Relaxed structures: Ga3Al3N5P

A uniaxial stress strained Ga3Al3N5P along [1-100]. Positive strain is tensile. Indices refer to the conventional cell of the ordered crystal (P3m1). The atoms and the rest of the lattice relaxed, so that the only stress is the imposed one.

Ga3Al3N5P (P3m1), -1% uniaxial strain along [1-100], relaxed in PBE (VASP):
{"group": "Cm", "cell": {"a": 5.601, "b": 3.275, "c": 16.221, "beta": 90.05}, "sites": [["Al", "2a", 0.0009, 0, 0.8017], ["Al", "2a", 0.3341, 0, 0.6507], ["Al", "2a", 0.4999, 0.5, 0.4994], ["Ga", "2a", 0.3335, 0, 0.0222], ["Ga", "2a", 0.3336, 0, 0.3432], ["Ga", "2a", 0.499, 0.5, 0.1821], ["N", "2a", 0.3337, 0, 0.1434], ["N", "2a", 0.3345, 0, 0.4667], ["N", "2a", 0.3354, 0, 0.7691], ["N", "2a", 0.4986, 0.5, 0.3049], ["N", "2a", 0.4994, 0.5, 0.6177], ["P", "2a", 0.4975, 0.5, 0.9488]]}

Ga3Al3N5P (P3m1), -0.5% uniaxial strain along [1-100], relaxed in PBE (VASP):
{"group": "Cm", "cell": {"a": 5.629, "b": 3.27, "c": 16.206, "beta": 90.03}, "sites": [["Al", "2a", 0.0004, 0, 0.8016], ["Al", "2a", 0.3337, 0, 0.6506], ["Al", "2a", 0.5, 0.5, 0.4994], ["Ga", "2a", 0.3334, 0, 0.0221], ["Ga", "2a", 0.3335, 0, 0.3431], ["Ga", "2a", 0.4995, 0.5, 0.1821], ["N", "2a", 0.3335, 0, 0.1435], ["N", "2a", 0.3339, 0, 0.4668], ["N", "2a", 0.3343, 0, 0.7691], ["N", "2a", 0.4993, 0.5, 0.305], ["N", "2a", 0.4997, 0.5, 0.6178], ["P", "2a", 0.4988, 0.5, 0.9489]]}

Ga3Al3N5P (P3m1), +0.5% uniaxial strain along [1-100], relaxed in PBE (VASP):
{"group": "Cm", "cell": {"a": 5.685, "b": 3.262, "c": 16.171, "beta": 90.02}, "sites": [["Al", "2a", 0.0004, 0, 0.8013], ["Al", "2a", 0.167, 0.5, 0.6505], ["Al", "2a", 0.5, 0.5, 0.4993], ["Ga", "2a", 0.1668, 0.5, 0.343], ["Ga", "2a", 0.1668, 0.5, 0.0219], ["Ga", "2a", 0.4996, 0.5, 0.1819], ["N", "2a", 0.1669, 0.5, 0.1436], ["N", "2a", 0.1672, 0.5, 0.467], ["N", "2a", 0.1675, 0.5, 0.7692], ["N", "2a", 0.4994, 0.5, 0.3051], ["N", "2a", 0.4997, 0.5, 0.618], ["P", "2a", 0.4989, 0.5, 0.9491]]}

Ga3Al3N5P (P3m1), +1% uniaxial strain along [1-100], relaxed in PBE (VASP):
{"group": "Cm", "cell": {"a": 5.714, "b": 3.259, "c": 16.152, "beta": 90.04}, "sites": [["Al", "2a", 0.0007, 0, 0.8012], ["Al", "2a", 0.1673, 0.5, 0.6504], ["Al", "2a", 0.4999, 0.5, 0.4993], ["Ga", "2a", 0.1669, 0.5, 0.3429], ["Ga", "2a", 0.167, 0.5, 0.0218], ["Ga", "2a", 0.4992, 0.5, 0.1818], ["N", "2a", 0.1671, 0.5, 0.1437], ["N", "2a", 0.1677, 0.5, 0.4671], ["N", "2a", 0.1684, 0.5, 0.7693], ["N", "2a", 0.4988, 0.5, 0.3052], ["N", "2a", 0.4994, 0.5, 0.6181], ["P", "2a", 0.4978, 0.5, 0.9492]]}

Ga3Al3N5P (P3m1), +1% uniaxial strain along [1-100], other dimensions held, relaxed in PBE (VASP):
{"group": "Cm", "cell": {"a": 5.714, "b": 3.266, "c": 16.192, "beta": 90.0}, "sites": [["Al", "2a", 0.0004, 0, 0.1987], ["Al", "2a", 0.167, 0.5, 0.3495], ["Al", "2a", 0.4999, 0.5, 0.5007], ["Ga", "2a", 0.1669, 0.5, 0.657], ["Ga", "2a", 0.167, 0.5, 0.9782], ["Ga", "2a", 0.4994, 0.5, 0.8181], ["N", "2a", 0.1671, 0.5, 0.8564], ["N", "2a", 0.1675, 0.5, 0.533], ["N", "2a", 0.1679, 0.5, 0.2308], ["N", "2a", 0.4991, 0.5, 0.6948], ["N", "2a", 0.4994, 0.5, 0.382], ["P", "2a", 0.4984, 0.5, 0.0507]]}
